Relaxed structures: ZrMoC2

A uniaxial stress strained ZrMoC2 along [001]. Positive strain is tensile. The atoms and the rest of the lattice relaxed, so that the only stress is the imposed one.

ZrMoC2 (P4/mmm), +0.75% uniaxial strain along [001], relaxed in PBEsol (VASP):
{"group": "P4/mmm", "cell": {"a": 3.179, "c": 4.494}, "sites": [["C", "1b", 0, 0, 0.5], ["C", "1c", 0.5, 0.5, 0], ["Mo", "1a", 0, 0, 0], ["Zr", "1d", 0.5, 0.5, 0.5]]}

ZrMoC2 (P4/mmm), +1.5% uniaxial strain along [001], relaxed in PBEsol (VASP):
{"group": "P4/mmm", "cell": {"a": 3.175, "c": 4.527}, "sites": [["C", "1b", 0, 0, 0.5], ["C", "1c", 0.5, 0.5, 0], ["Mo", "1a", 0, 0, 0], ["Zr", "1d", 0.5, 0.5, 0.5]]}

ZrMoC2 (P4/mmm), +2.25% uniaxial strain along [001], relaxed in PBEsol (VASP):
{"group": "P4/mmm", "cell": {"a": 3.172, "c": 4.561}, "sites": [["C", "1b", 0, 0, 0.5], ["C", "1c", 0.5, 0.5, 0], ["Mo", "1a", 0, 0, 0], ["Zr", "1d", 0.5, 0.5, 0.5]]}

ZrMoC2 (P4/mmm), +2.25% uniaxial strain along [001], other dimensions held, relaxed in PBEsol (VASP):
{"group": "P4/mmm", "cell": {"a": 3.183, "c": 4.561}, "sites": [["C", "1b", 0, 0, 0.5], ["C", "1c", 0.5, 0.5, 0], ["Mo", "1a", 0, 0, 0], ["Zr", "1d", 0.5, 0.5, 0.5]]}
